Relaxed structures: MgCdZn2O4

One point defect at a time was put into MgCdZn2O4: Zn vacancy (site 1 of 2); Zn interstitial. The perfect cell has 32 atoms. Its lattice was held, and the atoms relaxed.

MgCdZn2O4 (P1), relaxed in PBEsol (VASP):
32
Lattice="4.5016 -1.6514 5.6394 5.5117 4.9543 -0.0078 -1.0101 6.6057 5.6472" pbc="T T T"
Mg 0.04 0 0.063
O 0.546 1.652 1.072
Zn 2.502 1.651 1.405
O 3.057 3.302 2.332
Zn 4.986 3.303 2.761
Zn 4.986 6.606 2.761
O 5.311 1.652 3.851
O 5.311 4.955 3.851
O 5.311 8.258 3.851
Cd 1.964 3.303 4.204
Cd 7.476 4.954 4.196
Cd 1.964 6.605 4.204
O 8.12 3.303 5.445
O 2.608 1.651 5.453
O 2.608 4.954 5.453
O 2.608 8.257 5.453
Mg 4.542 1.652 5.703
Mg 4.542 4.955 5.703
Mg 4.542 8.258 5.703
O 5.048 3.303 6.712
O 5.048 6.606 6.712
O 5.048 9.909 6.712
Zn 7.004 3.302 7.044
Zn 7.004 6.605 7.044
Zn 1.492 4.954 7.052
O 7.558 4.954 7.972
O 2.047 6.605 7.979
O 7.558 8.257 7.972
Zn 3.976 3.303 8.408
Zn 3.976 6.606 8.408
O 4.3 4.955 9.498
Cd 6.466 8.257 9.844

A neutral Zn vacancy (site 1 of 2) in MgCdZn2O4 (P1), 32-atom cell, spin-polarized, relaxed in PBEsol (VASP):
31
Lattice="4.5016 -1.6514 5.6394 5.5117 4.9543 -0.0078 -1.0101 6.6057 5.6472" pbc="T T T"
Mg 5.543 4.95 0.056
O 0.568 1.633 1.081
Zn 2.517 1.64 1.387
O 3.047 3.265 2.362
Zn 4.986 3.294 2.784
Zn 5.021 6.604 2.772
O 5.317 1.645 3.864
O 5.322 4.934 3.872
O 5.323 8.264 3.852
Cd 1.988 6.67 4.091
Cd 1.964 3.271 4.274
Cd 7.455 4.972 4.316
O 2.692 1.653 5.421
O 8.103 3.219 5.41
O 2.556 5.015 5.402
O 2.58 8.288 5.421
Mg 4.591 1.647 5.738
Mg 4.514 4.955 5.719
Mg 4.536 8.265 5.71
O 5.083 3.305 6.719
O 4.765 6.611 6.71
O 5.036 9.92 6.727
Zn 7.032 3.255 7.036
Zn 1.483 5.011 7.026
O 7.66 4.783 7.987
O 1.978 6.629 8.04
O 7.657 8.435 7.952
Zn 4.007 3.307 8.407
Zn 3.93 6.606 8.423
O 4.313 4.968 9.517
Cd 6.489 8.219 9.696

A neutral Zn interstitial in MgCdZn2O4 (P1), 32-atom cell, relaxed in PBEsol (VASP):
33
Lattice="4.5016 -1.6514 5.6394 5.5117 4.9543 -0.0078 -1.0101 6.6057 5.6472" pbc="T T T"
O 0.591 1.629 1.098
Zn 2.516 1.677 1.636
O 3.196 3.331 2.441
Zn 5.125 3.304 2.755
O 4.75 8.171 3.702
O 5.439 1.613 3.784
Zn 5.927 6.589 3.755
O 5.442 4.753 4.047
Cd 2.002 6.631 4.255
Cd 2.197 3.222 4.398
Cd 7.751 4.918 4.391
O 2.68 4.979 5.472
Mg 4.849 1.659 5.631
O 8.209 3.222 5.581
O 2.433 8.283 5.574
Mg -0.879 6.58 5.731
Mg 4.371 8.306 5.683
O 2.921 1.522 5.844
Mg 4.589 4.883 5.819
O 4.912 6.661 6.63
O 5.085 9.877 6.667
O 5.08 3.231 6.775
Zn 6.79 6.825 6.929
Zn 1.503 5.022 7.031
Zn 7.013 3.216 7.135
Zn 8.93 5.527 7.564
O 7.125 5.025 7.853
O 7.529 8.329 7.926
O 2.082 6.576 8.052
Zn 3.958 3.316 8.404
Zn 4.013 6.57 8.419
O 4.306 4.921 9.506
Cd 6.594 8.259 9.843
